Relaxed structures: Ag2CuAlSe4

In Ag2CuAlSe4, every Se atom was replaced by S or Te. Each began in the structure of Ag2CuAlSe4, and the atoms and the lattice relaxed within its symmetry.

Ag2CuAlS4 (I-4), relaxed in PBEsol (VASP):
{"group": "I-4", "cell": {"a": 5.486, "c": 10.611}, "sites": [["Ag", "2a", 0, 0, 0], ["Ag", "2d", 0, 0.5, 0.75], ["Al", "2c", 0, 0.5, 0.25], ["Cu", "2b", 0, 0, 0.5], ["S", "8g", 0.2186, 0.2483, 0.3756]]}

Ag2CuAlTe4 (I-4), relaxed in PBEsol (VASP):
{"group": "I-4", "cell": {"a": 6.132, "c": 12.066}, "sites": [["Ag", "2a", 0, 0, 0], ["Ag", "2d", 0, 0.5, 0.75], ["Al", "2c", 0, 0.5, 0.25], ["Cu", "2b", 0, 0, 0.5], ["Te", "8g", 0.2319, 0.2423, 0.3787]]}

Ag2CuAlTe4 (I-4), held on the lattice of Ag2CuAlSe4, relaxed in r2SCAN (VASP):
{"group": "I-4", "cell": {"a": 5.829, "c": 11.178}, "sites": [["Ag", "2a", 0, 0, 0], ["Ag", "2d", 0, 0.5, 0.75], ["Al", "2c", 0, 0.5, 0.25], ["Cu", "2b", 0, 0, 0.5], ["Te", "8g", 0.2302, 0.2429, 0.3788]]}

Ag2CuAlTe4 (I-4), held on the lattice of Ag2CuAlSe4, relaxed in PBEsol (VASP):
{"group": "I-4", "cell": {"a": 5.757, "c": 11.184}, "sites": [["Ag", "2a", 0, 0, 0], ["Ag", "2d", 0, 0.5, 0.75], ["Al", "2c", 0, 0.5, 0.25], ["Cu", "2b", 0, 0, 0.5], ["Te", "8g", 0.2322, 0.2418, 0.3792]]}
